Computed properties of Sc4IrCoFe2 (R-3m)

Sc4IrCoFe2 was modelled from Sc4IrCoNi2 (R-3m) by replacing Ni by Fe.

PBEsol: plane-wave DFT (Quantum ESPRESSO), gave the structure
MACE-MPA-0: machine-learned potential, relaxed for itself
vdW-DF2: plane-wave DFT (VASP), at the PBEsol geometry

Computing times, on virtual CPUs of a shared Intel Xeon server
Method | k-points | One run
PBEsol (Quantum ESPRESSO) | 9×9×9 | 2.6 min on 8 CPUs
vdW-DF2 (VASP) | 9×9×9 | not given
MACE-MPA-0 | n/a | under 1 s on 1 CPU
PBEsol+DMFT (w2dynamics) | 10×10×10 | not given
One run is the wall time to compute the 8-atom cell from scratch, at fixed geometry with those k-points, plus any analysis of its bands, orbitals and charges, which differs between methods. DMFT's k-points and times are for primitive cells, which can have fewer atoms, and one run covers its bands and all the iterations of its loop.

The properties listed below are for a state with no moment on Co or Fe. vdW-DF2 is the second nonlocal van der Waals functional, made for molecules. The density of states is a broadened average over interpolated bands, and can be 20% or more from the value at the Fermi level itself.

Formation energy (eV/atom): PBEsol gives −0.358, MACE-MPA-0 gives −0.373
Volume per atom (Å³): PBEsol gives 14.90, MACE-MPA-0 gives 15.86
Bulk modulus (GPa): MACE-MPA-0 gives 126
Density of states at E_F (states/eV per atom): PBEsol gives 1.11, vdW-DF2 gives 0.75

It has no band gap in PBEsol. Dynamical mean-field theory (PBEsol+DMFT in w2dynamics; U = 7.3 eV and J = 0.88 eV on Co d; U = 6.6 eV and J = 0.82 eV on Fe d) describes the paramagnet at 600 K. Such results depend on U and J. The paramagnet is a Fermi liquid. It has a mass enhancement of 1.5 and no large unscreened d moment.

At 0 K, MACE-MPA-0 finds no imaginary vibration in a supercell of 32 atoms.

The crystal is trigonal (R-3m). Its primitive cell in extended XYZ format, in Å:
8
Lattice="2.1928 3.798 0 -2.1928 3.798 0 0 -2.532 7.1551" pbc="T T T"
Sc 0 0 2.641
Sc 0 5.064 4.514
Sc 0 2.532 0.855
Sc 0 2.532 6.3
Co 0 0 0
Fe 0 0 5.375
Fe 0 5.064 1.78
Ir 0 2.532 3.578